Crystal record: Gd2AgPtAl8Ge4 (C2/m)

This crystal was modelled from GdAuAl4Ge2 (R-3m) by replacing Au by Pt, then replacing 50% of the Pt by Cu in an ordered pattern, then replacing Cu by Ag.

The DFT code relaxed the cell in PBEsol, with the DFT code's soft PAW datasets, plane waves to 420 eV, Gaussian smearing of 0.1 eV. A copy was also relaxed with the hybrid HSE06 and the machine-learned potential SevenNet-l3i5.

Computing times, on virtual CPUs of a shared AMD EPYC server
Method | k-points | One run
PBEsol | 8×5×8 | 2.1 min on 4 CPUs
r2SCAN | 8×5×8 | 3.2 min on 4 CPUs
HSEsol | 8×5×8 | 4.4 min on 16 CPUs
HSE06 | 8×5×8 | 4.9 min on 16 CPUs
SevenNet-l3i5 | n/a | under 1 s on 1 CPU
One run is the wall time to compute the 16-atom cell from scratch, at fixed geometry with those k-points, plus any analysis of its bands, orbitals and charges, which differs between methods.

PBEsol: Without U the 4f levels lie too near the Fermi level. HSE06: An open 4f shell can settle in one of several states, which need not be the lowest. HSE06 tends to make a metal's bands too wide and its moments too large, so a GGA is often nearer to measurement. Bulk Gd2AgPtAl8Ge4 was computed with parallel spins. At its relaxed geometry under PBEsol, one antiparallel start ends within 15 meV per magnetic atom, so the true order is left open.

Method | Formation energy (eV/atom) | Spin moment per atom (μB) | Volume per atom (Å³) | Bulk modulus (GPa)
PBEsol | −0.500 | 0.88 | 19.50 | n/a
HSE06 | −0.532 | 0.89 | 19.86 | n/a
SevenNet-l3i5 | −0.502 | n/a | 20.14 | 87

It has no band gap in PBEsol. It has none in HSEsol or HSE06 either.

At 0 K, SevenNet-l3i5 finds no imaginary vibration in a supercell of 32 atoms.

data_Gd2AgPtAl8Ge4
_symmetry_space_group_name_H-M 'C2/m'
_symmetry_Int_Tables_number 12
_cell_length_a 20.798
_cell_length_b 4.175
_cell_length_c 7.239
_cell_angle_alpha 90
_cell_angle_beta 96.76
_cell_angle_gamma 90
loop_
_atom_site_label
_atom_site_fract_x
_atom_site_fract_y
_atom_site_fract_z
Al1 0.0388 0 0.8536
Al2 0.5389 0 0.3399
Al3 0.1253 0 0.5427
Al4 0.6226 0 0.0392
Ge1 0.8322 0 0.1107
Ge2 0.3327 0 0.6116
Gd1 0.2499 0 0.2499
Ag1 0 0 0.5
Pt1 0 0.5 0